ScTaAu8 (P4/m)

ScTaAu8 was derived from TaAu4 (I4/m) by replacing 50% of the Ta by Sc in an ordered pattern.

How was it computed?
We optimised the atoms and lattice with plane-wave r2SCAN in our DFT code, keeping the symmetry. For comparison we relaxed it with the hybrid HSE06 (our DFT code), PBEsol (our DFT code) and the hybrid HISS+SOC (our DFT code).

Computing times, on virtual CPUs of a shared Intel Xeon server
Method | k-points | One run
r2SCAN (our DFT code) | 8×5×5 | 1.7 min on 1 CPU
PBEsol (our DFT code) | 8×5×5 | 50 s on 1 CPU
r2SCAN (our DFT code, second run) | 8×5×5 | 49 s on 1 CPU
HSE06 (our DFT code) | 8×5×5 | 91 s on 8 CPUs
HISS+SOC (our DFT code) | 8×5×5 | 5.4 min on 16 CPUs
One run is the wall time to compute the 10-atom cell from scratch, at fixed geometry with those k-points, plus any analysis of its bands, orbitals and charges, which differs between methods.

HSE06 tends to make a metal's bands too wide and its moments too large, so a GGA is often nearer to measurement. HISS+SOC tends to make a metal's bands too wide and its moments too large, so a GGA is often nearer to measurement. HISS is a doubly range-separated hybrid on PBE, with exact exchange only at middle range. The density of states is a broadened average over interpolated bands, and can be 20% or more from the value at the Fermi level itself.

Where are the atoms?
The crystal is tetragonal (P4/m). Its primitive cell in fractional coordinates:
a, b, c = 4.069, 6.551, 6.551 Å; α, β, γ = 90°, 90°, 90°
Sc 0 0 0
Ta 0.5 0.5 0.5
Au 0 0.6039 0.7924
Au 0.5 0.1075 0.2974
Au 0.5 0.8925 0.7026
Au 0 0.3961 0.2076
Au 0 0.7924 0.3961
Au 0.5 0.2974 0.8925
Au 0.5 0.7026 0.1075
Au 0 0.2076 0.6039

What does the calculation predict?
Property | r2SCAN | HSE06 | PBEsol | HISS+SOC
Formation energy (eV/atom) | −0.310 | −0.299 | −0.333 | n/a
Volume per atom (Å³) | 17.46 | 17.44 | 17.03 | 17.18
Bulk modulus (GPa) | 162 | 160 | 175 | n/a
Density of states within 0.4 eV of E_F (states/eV per atom) | 0.35 | 0.26 | 0.37 | 0.24
Shear modulus (GPa) | 43 | 48 | 48 | n/a
Debye temperature from elasticity (K) | 205 | 216 | 216 | n/a

It has no band gap in r2SCAN. It has none in HSE06 or HISS+SOC either. Local-orbital BLYP in the program SIESTA disagrees on the volume per atom, giving 19.09 Å³.

What is known of its stability?
At 0 K, PBEsol finds no imaginary vibration at the zone centre. Its r2SCAN energy of mixing from TaAu4 and ScAu4 in the I4/m structure is −25 meV/atom.